Relaxed structures: AgCuFe2O4

In AgCuFe2O4, one Ag atom in 4 was replaced by Mn, Cd or Au. All runs used one cell of 32 atoms, in which the atoms and the lattice relaxed.

Mn substituting for Ag in AgCuFe2O4 (P-6m2), 1 in 4, spin-polarized, relaxed in r2SCAN:
{"group": "P-6m2", "cell": {"a": 6.063, "c": 11.876}, "sites": [["Ag", "3j", 0.0006, 0.5003, 0], ["Cu", "1f", "2/3", "1/3", 0.5], ["Cu", "3k", 0.1611, 0.3222, 0.5], ["Fe", "2h", "1/3", "2/3", 0.2614], ["Fe", "6n", 0.3339, 0.167, 0.2588], ["Mn", "1a", 0, 0, 0], ["O", "2g", 0, 0, 0.1615], ["O", "2i", "2/3", "1/3", 0.3468], ["O", "6n", 0.0016, 0.5008, 0.1736], ["O", "6n", 0.1642, 0.3284, 0.3466]]}

Mn substituting for Ag in AgCuFe2O4 (P-6m2), 1 in 4, spin-polarized, relaxed in PBEsol (doubtful):
{"group": "P-6m2", "cell": {"a": 5.591, "c": 11.943}, "sites": [["Ag", "3j", 0.5, 0, 0], ["Cu", "1f", "2/3", "1/3", 0.5], ["Cu", "3k", 0.1659, 0.3317, 0.5], ["Fe", "2h", "1/3", "2/3", 0.2617], ["Fe", "6n", 0.3258, 0.1629, 0.2591], ["Mn", "1a", 0, 0, 0], ["O", "2g", 0, 0, 0.1626], ["O", "2i", "2/3", "1/3", 0.3437], ["O", "6n", 0.1663, 0.3325, 0.3464], ["O", "6n", 0.5009, 0.0018, 0.1803]]}

Cd substituting for Ag in AgCuFe2O4 (P-6m2), 1 in 4, spin-polarized, relaxed in r2SCAN:
{"group": "P-6m2", "cell": {"a": 6.052, "c": 12.004}, "sites": [["Ag", "3j", 0.0004, 0.5002, 0], ["Cd", "1a", 0, 0, 0], ["Cu", "1f", "2/3", "1/3", 0.5], ["Cu", "3k", 0.1692, 0.3384, 0.5], ["Fe", "2h", "1/3", "2/3", 0.2597], ["Fe", "6n", 0.3336, 0.1668, 0.2623], ["O", "2g", 0, 0, 0.1756], ["O", "2i", "2/3", "1/3", 0.3487], ["O", "6n", 0.1675, 0.335, 0.3481], ["O", "6n", 0.5005, 0.0009, 0.173]]}

Cd substituting for Ag in AgCuFe2O4 (P-6m2), 1 in 4, spin-polarized, relaxed in PBEsol (doubtful):
{"group": "P-6m2", "cell": {"a": 5.585, "c": 12.316}, "sites": [["Ag", "3j", 0.5001, 0.0002, 0], ["Cd", "1a", 0, 0, 0], ["Cu", "1f", "2/3", "1/3", 0.5], ["Cu", "3k", 0.1672, 0.3344, 0.5], ["Fe", "2h", "1/3", "2/3", 0.2656], ["Fe", "6n", 0.338, 0.169, 0.2665], ["O", "2g", 0, 0, 0.1916], ["O", "2i", "2/3", "1/3", 0.352], ["O", "6n", 0.0008, 0.5004, 0.1854], ["O", "6n", 0.1668, 0.3337, 0.3503]]}

Au substituting for Ag in AgCuFe2O4 (P-6m2), 1 in 4, spin-polarized, relaxed in r2SCAN:
{"group": "P-6m2", "cell": {"a": 6.057, "c": 11.962}, "sites": [["Ag", "3j", 0.0005, 0.5003, 0], ["Au", "1a", 0, 0, 0], ["Cu", "1f", "2/3", "1/3", 0.5], ["Cu", "3k", 0.163, 0.326, 0.5], ["Fe", "2h", "1/3", "2/3", 0.2618], ["Fe", "6n", 0.3351, 0.1675, 0.26], ["O", "2g", 0, 0, 0.17], ["O", "2i", "2/3", "1/3", 0.3481], ["O", "6n", 0.0006, 0.5003, 0.1755], ["O", "6n", 0.1651, 0.3302, 0.3477]]}

Au substituting for Ag in AgCuFe2O4 (P-6m2), 1 in 4, spin-polarized, relaxed in PBEsol (doubtful):
{"group": "P-6m2", "cell": {"a": 5.594, "c": 12.069}, "sites": [["Ag", "3j", 0.5, 0.0001, 0], ["Au", "1a", 0, 0, 0], ["Cu", "1f", "2/3", "1/3", 0.5], ["Cu", "3k", 0.1674, 0.3348, 0.5], ["Fe", "2h", "1/3", "2/3", 0.2625], ["Fe", "6n", 0.3319, 0.166, 0.2621], ["O", "2g", 0, 0, 0.1773], ["O", "2i", "2/3", "1/3", 0.3469], ["O", "6n", 0.1666, 0.3331, 0.3476], ["O", "6n", 0.5004, 0.0008, 0.1811]]}
